Crystal record: CdFeCoO4 (Imma)

The starting structure is that of ZnFeGaO4 (Imma), with Ga replaced by Co, and Zn replaced by Cd.

Method
VASP relaxed the atoms and the lattice in PBE+U, with PBE PAW potentials (O, Fe_pv, Co, Cd), a 520 eV cutoff, Gaussian smearing of 0.05 eV, U = 5.3 eV on Fe d, U = 3.32 eV on Co d and 5×5×5 k-points along the computed cell's own vectors. r2SCAN was run once at that geometry, with no U, from the same starting spins. The spins are collinear and spin–orbit coupling is left out, so no moment has an orbital part. An atom's moment is the part within a sphere round it, so the atoms' moments needn't add up to the cell's. In a test, such moments on V to Ni lay typically 0.2 to 0.4 μB from measured ordered moments. In a test, a search of spin orders like the one below ended with antiparallel spins for three in four known antiferromagnets, and with parallel ones for seven in eight ferromagnets.

Computing times, on virtual CPUs of a shared server
Method | k-points | Work | Runs | Total CPU time
PBE+U (VASP) | 5×5×5 | 1 cell of 14 atoms, relaxed | 24 | 12 h
r2SCAN (VASP) | 5×5×5 | 1 cell of 14 atoms, fixed geometry | 1 | 47 min
A total includes any relaxation, mostly from another method's geometry, and further runs for band edges, spin states, other properties or references, whose cells and meshes can differ.

The PBE+U formation energy is against the pure elements, each relaxed by the same method but with no U on Fe or Co. It includes the fitted corrections of Wang et al. (2021) that the Materials Project uses: −0.687 eV for each O, −2.256 eV for each Fe and −1.638 eV for each Co. In a test on known compounds, such values lay typically 0.05 eV per atom from measured enthalpies, and over 0.18 in one case of ten. It doesn't show whether the crystal is stable against other compounds.

Results
Net spin moment of the 14-atom cell: PBE+U gives 0.00 μB, r2SCAN gives 0.00 μB
Formation energy: PBE+U gives −1.466 eV/atom
Volume: PBE+U gives 11.53 Å³ per atom

In PBE+U the state given has antiparallel spins that cancel, and a gap at the computed k-points. Its spins started with sizes of 5 μB on Fe. The crystal was first relaxed from a start with parallel spins, and two other patterns of signs were then tried at that geometry. The lower lay 11 meV per atom of Fe below the first state, so it was relaxed in its turn and is the one given. The first had parallel spins, with a net moment of 10.00 μB for this cell. An order that wasn't tried may lie lower. The same was done from high starting moments on Co, which ended 31 meV per atom higher, with up to 3.1 μB on Co. The relaxation kept the symmetry of the atoms and their starting spins. Any distortions of under 0.02 Å were then averaged out.

Structure
The crystal is orthorhombic (Imma). Its 14-atom cell in extended XYZ format, in Å:
14
Lattice="-3.0313 3.0809 4.32 3.0313 -3.0809 4.32 3.0313 3.0809 -4.32" pbc="T T T"
O 4.347 1.54 0.214
O 1.716 1.54 0.214
O -1.316 1.54 4.106
O 1.316 1.54 4.106
O 3.031 0.28 2.044
O 3.031 2.801 2.044
O 0 2.801 2.276
O 0 0.28 2.276
Fe 0 0 4.32
Fe 3.031 0 0
Co 1.516 1.54 2.16
Co -1.516 1.54 2.16
Cd 3.031 -1.54 3.244
Cd 0 4.621 1.076

Spin moments in μB, in the same order of atoms:
PBE+U: 0.00 0.00 0.00 0.00 −0.08 0.08 −0.08 0.08 4.28 −4.28 0.00 0.00 0.00 0.00
r2SCAN: 0.00 0.00 0.00 0.00 −0.11 0.11 −0.11 0.11 4.12 −4.12 0.00 0.00 0.00 0.00